Relaxed structures: Ge5Si3

In Ge5Si3, every Ge atom was replaced by C, Sn or Pb. Each began in the structure of Ge5Si3, and the atoms and the lattice relaxed within its symmetry.

C5Si3 (Pm), relaxed in r2SCAN:
{"group": "Pm", "cell": {"a": 4.855, "b": 2.952, "c": 5.14, "beta": 90.09}, "sites": [["C", "1a", 0.0678, 0, 0.6584], ["C", "1a", 0.3974, 0, 0.6642], ["C", "1a", 0.9505, 0, 0.3685], ["C", "1b", 0.449, 0.5, 0.164], ["C", "1b", 0.9495, 0.5, 0.8083], ["Si", "1a", 0.5642, 0, 0.3412], ["Si", "1b", 0.068, 0.5, 0.1721], ["Si", "1b", 0.5536, 0.5, 0.8233]]}

C5Si3 (Pm), relaxed in PBEsol:
{"group": "Pm", "cell": {"a": 4.85, "b": 2.943, "c": 5.14, "beta": 90.05}, "sites": [["C", "1a", 0.0674, 0, 0.6589], ["C", "1a", 0.3944, 0, 0.6643], ["C", "1a", 0.9512, 0, 0.3713], ["C", "1b", 0.4497, 0.5, 0.1633], ["C", "1b", 0.9512, 0.5, 0.806], ["Si", "1a", 0.5645, 0, 0.3421], ["Si", "1b", 0.0672, 0.5, 0.1716], ["Si", "1b", 0.5545, 0.5, 0.8225]]}

C5Si3 (Pm), relaxed in HSE06:
{"group": "Pm", "cell": {"a": 4.84, "b": 2.94, "c": 5.13, "beta": 90.05}, "sites": [["C", "1a", 0.0673, 0, 0.6591], ["C", "1a", 0.3957, 0, 0.6642], ["C", "1a", 0.9509, 0, 0.3701], ["C", "1b", 0.4496, 0.5, 0.1636], ["C", "1b", 0.9509, 0.5, 0.8065], ["Si", "1a", 0.5642, 0, 0.3417], ["Si", "1b", 0.0676, 0.5, 0.172], ["Si", "1b", 0.5538, 0.5, 0.8229]]}

Sn5Si3 (Pm), relaxed in PBEsol:
{"group": "Pm", "cell": {"a": 7.114, "b": 4.311, "c": 7.496, "beta": 90.01}, "sites": [["Si", "1a", 0.5606, 0, 0.6724], ["Si", "1b", 0.0615, 0.5, 0.8313], ["Si", "1b", 0.5631, 0.5, 0.1613], ["Sn", "1a", 0.0665, 0, 0.3356], ["Sn", "1a", 0.4604, 0, 0.335], ["Sn", "1a", 0.929, 0, 0.6827], ["Sn", "1b", 0.4312, 0.5, 0.8331], ["Sn", "1b", 0.9277, 0.5, 0.1486]]}

Sn5Si3 (Pm), relaxed in HSE06:
{"group": "Pm", "cell": {"a": 7.135, "b": 4.321, "c": 7.505, "beta": 90.01}, "sites": [["Si", "1a", 0.561, 0, 0.6721], ["Si", "1b", 0.0612, 0.5, 0.8317], ["Si", "1b", 0.5637, 0.5, 0.1617], ["Sn", "1a", 0.0661, 0, 0.335], ["Sn", "1a", 0.4594, 0, 0.3346], ["Sn", "1a", 0.9294, 0, 0.6824], ["Sn", "1b", 0.4312, 0.5, 0.8332], ["Sn", "1b", 0.928, 0.5, 0.1494]]}

Pb5Si3 (Pm), relaxed in PBEsol:
{"group": "Pm", "cell": {"a": 7.438, "b": 4.398, "c": 7.845, "beta": 90.02}, "sites": [["Pb", "1a", 0.0718, 0, 0.6566], ["Pb", "1a", 0.4702, 0, 0.6644], ["Pb", "1a", 0.9217, 0, 0.3094], ["Pb", "1b", 0.4279, 0.5, 0.1676], ["Pb", "1b", 0.9222, 0.5, 0.861], ["Si", "1a", 0.559, 0, 0.327], ["Si", "1b", 0.0628, 0.5, 0.1689], ["Si", "1b", 0.5644, 0.5, 0.8452]]}

Pb5Si3 (Pm), relaxed in HSE06:
{"group": "Pm", "cell": {"a": 7.405, "b": 4.449, "c": 7.834, "beta": 90.03}, "sites": [["Pb", "1a", 0.0692, 0, 0.6609], ["Pb", "1a", 0.4682, 0, 0.6646], ["Pb", "1a", 0.9255, 0, 0.3125], ["Pb", "1b", 0.4288, 0.5, 0.1671], ["Pb", "1b", 0.9245, 0.5, 0.8576], ["Si", "1a", 0.5594, 0, 0.3266], ["Si", "1b", 0.0605, 0.5, 0.1682], ["Si", "1b", 0.5639, 0.5, 0.8424]]}
